Relaxed structures: MgTe

The crystal structure of MgTe was changed from wurtzite to NiAs type, Cmc21 or rocksalt. The composition was held, and the atoms and the lattice relaxed within each structure's symmetry.

MgTe (P63/mmc), relaxed in PBE (VASP):
{"group": "P6_3/mmc", "cell": {"a": 4.232, "c": 6.875}, "sites": [["Mg", "2a", 0, 0, 0], ["Te", "2c", "1/3", "2/3", 0.25]]}
